Relaxed structures: P2S7

In P2S7, one S atom in 28 (site 3 of 7) was replaced by Cl or Sb. All runs used one cell of 36 atoms, in which the atoms and the lattice relaxed.

P2S7 (P-1), relaxed in r2SCAN+D4 (our DFT code):
{"group": "P-1", "cell": {"a": 6.044, "b": 6.508, "c": 11.19, "alpha": 82.77, "beta": 89.57, "gamma": 85.39}, "sites": [["P", "2i", 0.0543, 0.1692, 0.0642], ["P", "2i", 0.3697, 0.1967, 0.5057], ["S", "2i", 0.1488, 0.7728, 0.7877], ["S", "2i", 0.1548, 0.8474, 0.0859], ["S", "2i", 0.2433, 0.2497, 0.6763], ["S", "2i", 0.2723, 0.4294, 0.3904], ["S", "2i", 0.2825, 0.3606, 0.0495], ["S", "2i", 0.2851, 0.8986, 0.4733], ["S", "2i", 0.3739, 0.9927, 0.7863]]}

Cl substituting for S (site 3 of 7) in P2S7 (P-1), 1 in 28, spin-polarized, relaxed in HSE06+D3 (VASP):
36
Lattice="5.9235 -6.577 0.1051 -6.734 -6.4307 0.0543 -0.0066 5.1998 -11.5695" pbc="T T T"
S 1.1 -5.456 -10.907
S 1.51 0.947 -10.789
P -0.349 -6.688 -10.708
P 0.014 -0.239 -10.67
S -5.789 -2.141 -10.58
S 0.367 -2.289 -10.382
S -1.501 -6.074 -9.067
S -1.19 0.424 -9.088
S 3.777 -1.055 -8.994
S -2.662 -0.971 -8.998
S -2.024 -2.368 -7.667
S 4.477 -2.448 -7.687
S 1.433 -4.561 -7.302
S -5.19 -4.512 -6.814
S 1.651 -1.415 -6.072
S 1.118 -7.735 -6.016
P 1.772 -5.745 -5.856
P 3.703 -1.85 -5.836
P -2.78 -1.703 -5.831
P -4.571 -5.849 -5.605
S -2.507 -6.27 -5.451
S -2.167 0.289 -5.519
S 4.257 -3.14 -4.541
S -2.275 -2.995 -4.524
Cl 0.977 -5.064 -4.138
S -5.278 -5.354 -3.691
S -4.503 -6.781 -2.463
S 0.825 -1.81 -2.37
S 0.474 -8.377 -2.098
S 2 -7.212 -1.915
S -1.209 -5.751 -0.783
S 5.09 -5.805 -0.816
P -0.322 -1.254 -0.707
S -2.355 -8.966 -0.457
P -0.839 -7.801 -0.514
S -1.742 -2.524 -0.527

Cl substituting for S (site 3 of 7) in P2S7 (P-1), 1 in 28, spin-polarized, relaxed in rVV10 (our DFT code):
36
Lattice="5.6534 -6.4327 -0.0507 -6.5822 -6.4237 0.2465 0.3701 5.1505 -11.2228" pbc="T T T"
S 1.399 -5.303 -10.607
S 1.848 1.07 -10.529
P 0.335 -0.157 -10.351
P -0.096 -6.528 -10.335
S -5.259 -2.173 -9.979
S 0.748 -2.242 -10.046
S 3.808 -0.941 -8.889
S -1.288 -5.906 -8.661
S -2.379 -0.971 -8.704
S -0.887 0.481 -8.706
S 4.517 -2.455 -7.641
S -1.742 -2.464 -7.398
S 1.523 -4.377 -7.158
S -4.894 -4.356 -6.558
S 1.65 -1.335 -6.008
S 1.067 -7.61 -5.889
P 1.811 -5.609 -5.692
P 3.741 -1.864 -5.735
P -2.522 -1.814 -5.513
P -4.331 -5.741 -5.312
S -1.832 0.204 -5.152
S -2.227 -6.256 -5.116
S 4.24 -3.196 -4.402
S -2.073 -3.156 -4.182
Cl 0.988 -4.87 -3.944
S -5.053 -5.249 -3.353
S 0.84 -1.856 -2.375
S 0.399 -8.307 -2.207
S -4.29 -6.788 -2.169
S 1.945 -7.106 -1.972
S 4.784 -5.649 -1.014
S -1.313 -5.653 -0.833
P -0.336 -1.285 -0.681
P -0.912 -7.751 -0.542
S -2.461 -8.934 -0.389
S -1.803 -2.558 -0.444

Cl substituting for S (site 3 of 7) in P2S7 (P-1), 1 in 28, spin-polarized, relaxed in r2SCAN+D3(BJ) (our DFT code):
36
Lattice="5.6129 -6.4605 0.024 -6.5518 -6.4685 0.154 0.2207 5.1744 -11.262" pbc="T T T"
S 1.204 -5.374 -10.654
S 1.67 1.021 -10.564
P -0.257 -6.599 -10.399
P 0.183 -0.193 -10.401
S -5.381 -2.181 -10.139
S 0.576 -2.25 -10.095
S -2.49 -0.981 -8.751
S 3.676 -0.962 -8.837
S -1.018 0.446 -8.788
S -1.418 -5.988 -8.745
S 4.388 -2.433 -7.594
S -1.856 -2.44 -7.456
S 1.431 -4.445 -7.157
S -4.95 -4.453 -6.609
S 1.575 -1.341 -5.959
S 0.981 -7.624 -5.87
P 1.718 -5.648 -5.702
P 3.632 -1.854 -5.714
P -2.605 -1.791 -5.597
P -4.386 -5.817 -5.386
S -1.916 0.193 -5.26
S -2.318 -6.319 -5.21
S 4.141 -3.172 -4.414
S -2.149 -3.12 -4.294
Cl 0.925 -4.922 -3.982
S -5.083 -5.325 -3.454
S -4.321 -6.824 -2.274
S 0.806 -1.828 -2.343
S 0.391 -8.331 -2.148
S 1.908 -7.124 -1.959
S 4.751 -5.688 -0.909
S -1.297 -5.707 -0.814
P -0.341 -1.263 -0.668
P -0.903 -7.769 -0.525
S -2.422 -8.945 -0.403
S -1.772 -2.532 -0.438

Cl substituting for S (site 3 of 7) in P2S7 (P-1), 1 in 28, spin-polarized, relaxed in r2SCAN+D4 (our DFT code):
36
Lattice="5.648 -6.4789 0.0326 -6.5752 -6.4719 0.1344 0.189 5.1745 -11.3321" pbc="T T T"
S 1.191 -5.395 -10.721
S 1.644 1.006 -10.619
P -0.269 -6.624 -10.477
P 0.157 -0.208 -10.465
S 0.546 -2.266 -10.164
S -5.43 -2.189 -10.232
S 3.683 -0.98 -8.885
S -1.047 0.435 -8.854
S -1.432 -6.01 -8.826
S -2.52 -0.991 -8.806
S 4.394 -2.442 -7.629
S -1.885 -2.442 -7.501
S 1.422 -4.465 -7.196
S -4.991 -4.466 -6.656
S 1.576 -1.353 -5.994
S 0.984 -7.646 -5.907
P 3.635 -1.858 -5.751
P 1.715 -5.668 -5.742
P -2.635 -1.788 -5.643
P -4.416 -5.831 -5.439
S -2.345 -6.322 -5.271
S -1.952 0.199 -5.312
S 4.15 -3.174 -4.451
S -2.175 -3.114 -4.339
Cl 0.922 -4.946 -4.019
S -5.112 -5.34 -3.505
S -4.34 -6.829 -2.317
S 0.813 -1.833 -2.349
S 0.406 -8.34 -2.15
S 1.927 -7.137 -1.959
S 4.796 -5.705 -0.902
S -1.289 -5.718 -0.812
P -0.334 -1.264 -0.674
P -0.895 -7.781 -0.53
S -1.768 -2.531 -0.453
S -2.414 -8.958 -0.423

Sb substituting for S (site 3 of 7) in P2S7 (P-1), 1 in 28, spin-polarized, relaxed in HSE06+D3 (VASP):
36
Lattice="5.8129 -6.5843 -0.0467 -6.6598 -6.4769 -0.0576 0.0494 5.0003 -11.4235" pbc="T T T"
S 1.088 -5.686 -10.992
S 1.559 0.798 -10.885
P -0.369 -6.901 -10.777
P 0.082 -0.411 -10.728
S 0.488 -2.463 -10.551
S -5.727 -2.359 -10.528
S -1.483 -6.301 -9.104
S -1.056 0.183 -9.078
S -2.54 -1.203 -9.009
S 3.702 -1.217 -8.926
S -1.894 -2.649 -7.734
S 4.378 -2.649 -7.648
S 1.405 -4.758 -7.286
S -5.02 -4.704 -6.986
S 1.208 -7.996 -6.131
S 1.571 -1.536 -6.032
P 1.849 -5.976 -5.866
P -2.596 -1.972 -5.876
P 3.598 -2.056 -5.798
P -4.494 -6.022 -5.715
S -1.923 -0.017 -5.59
S -2.456 -6.551 -5.496
S -2.098 -3.293 -4.576
S 4.066 -3.397 -4.507
S -5.206 -5.409 -3.842
Sb 0.992 -5.064 -3.656
S -4.505 -6.816 -2.553
S 0.309 -8.258 -2.447
S 1.867 -6.955 -2.388
S 0.686 -1.733 -2.348
S -1.275 -5.676 -0.942
S 4.897 -5.739 -0.893
P -0.841 -7.733 -0.787
S -2.333 -8.926 -0.667
P -0.435 -1.188 -0.661
S -1.847 -2.463 -0.496

Sb substituting for S (site 3 of 7) in P2S7 (P-1), 1 in 28, spin-polarized, relaxed in rVV10 (our DFT code):
36
Lattice="5.567 -6.4837 -0.1411 -6.4879 -6.4756 0.1469 0.364 5.0342 -11.2099" pbc="T T T"
S 1.349 -5.494 -10.732
S 1.872 0.947 -10.68
P 0.368 -0.289 -10.478
P -0.14 -6.719 -10.448
S 0.809 -2.382 -10.261
S -5.229 -2.325 -10.05
S 3.704 -1.101 -8.861
S -2.322 -1.136 -8.83
S -0.813 0.3 -8.796
S -1.294 -6.121 -8.738
S -1.679 -2.68 -7.591
S 4.403 -2.627 -7.622
S 1.438 -4.552 -7.201
S -4.767 -4.557 -6.759
S 1.14 -7.86 -6.045
S 1.555 -1.45 -5.963
P 1.836 -5.799 -5.741
P -2.378 -1.996 -5.678
P 3.624 -2.027 -5.719
P -4.271 -5.894 -5.441
S -1.629 -0.034 -5.363
S -2.186 -6.489 -5.202
S 4.05 -3.403 -4.386
S -1.906 -3.364 -4.35
S -4.969 -5.255 -3.516
Sb 1.064 -4.895 -3.438
S 0.288 -8.28 -2.454
S 0.718 -1.723 -2.372
S 1.893 -6.962 -2.336
S -4.268 -6.759 -2.259
S -1.318 -5.628 -0.961
S 4.6 -5.637 -1.008
P -0.87 -7.738 -0.748
S -2.404 -8.934 -0.557
P -0.441 -1.228 -0.641
S -1.851 -2.559 -0.448

Sb substituting for S (site 3 of 7) in P2S7 (P-1), 1 in 28, spin-polarized, relaxed in r2SCAN+D3(BJ) (our DFT code):
36
Lattice="5.5407 -6.5136 -0.0778 -6.4723 -6.5183 0.0795 0.247 5.0675 -11.189" pbc="T T T"
S 1.19 -5.554 -10.717
S 1.71 0.912 -10.678
P -0.267 -6.778 -10.456
P 0.236 -0.312 -10.471
S 0.666 -2.372 -10.249
S -5.332 -2.317 -10.129
S -1.4 -6.186 -8.775
S -2.4 -1.134 -8.8
S 3.607 -1.103 -8.794
S -0.915 0.281 -8.811
S -1.757 -2.643 -7.569
S 4.302 -2.593 -7.564
S 1.382 -4.617 -7.136
S -4.801 -4.633 -6.76
S 1.081 -7.875 -5.984
S 1.512 -1.439 -5.909
P 1.78 -5.852 -5.705
P -2.447 -1.976 -5.686
P 3.548 -2.009 -5.685
P -4.307 -5.961 -5.471
S -1.71 -0.034 -5.385
S -2.26 -6.544 -5.248
S 3.995 -3.367 -4.39
S -1.987 -3.324 -4.382
S -4.997 -5.345 -3.576
Sb 0.986 -4.976 -3.453
S 0.267 -8.285 -2.397
S 1.832 -6.965 -2.312
S -4.297 -6.815 -2.329
S 0.708 -1.723 -2.337
S -1.336 -5.687 -0.922
S 4.597 -5.684 -0.942
P -0.88 -7.757 -0.721
S -2.375 -8.957 -0.55
P -0.432 -1.213 -0.637
S -1.823 -2.52 -0.44

Sb substituting for S (site 3 of 7) in P2S7 (P-1), 1 in 28, spin-polarized, relaxed in r2SCAN+D4 (our DFT code):
36
Lattice="5.5661 -6.5293 -0.0674 -6.4893 -6.5229 0.0521 0.2081 5.0635 -11.2701" pbc="T T T"
S 1.164 -5.579 -10.795
S 1.679 0.9 -10.748
P 0.205 -0.326 -10.553
P -0.293 -6.805 -10.546
S 0.636 -2.387 -10.339
S -5.386 -2.33 -10.236
S -1.427 -6.211 -8.866
S -2.433 -1.149 -8.869
S -0.946 0.265 -8.893
S 3.594 -1.12 -8.843
S -1.787 -2.65 -7.63
S 4.292 -2.603 -7.605
S 1.366 -4.641 -7.184
S -4.847 -4.651 -6.812
S 1.078 -7.9 -6.026
S 1.502 -1.456 -5.938
P 1.772 -5.875 -5.754
P -2.474 -1.98 -5.747
P 3.541 -2.017 -5.725
P -4.341 -5.979 -5.529
S -1.741 -0.034 -5.451
S -2.29 -6.553 -5.319
S 4 -3.374 -4.432
S -2.006 -3.326 -4.444
S -5.025 -5.365 -3.63
Sb 0.967 -4.996 -3.506
S 0.28 -8.289 -2.409
S -4.314 -6.829 -2.379
S 1.84 -6.962 -2.34
S 0.707 -1.732 -2.337
S -1.327 -5.692 -0.925
S 4.63 -5.697 -0.929
P -0.869 -7.761 -0.733
S -2.363 -8.965 -0.574
P -0.43 -1.211 -0.639
S -1.828 -2.514 -0.451
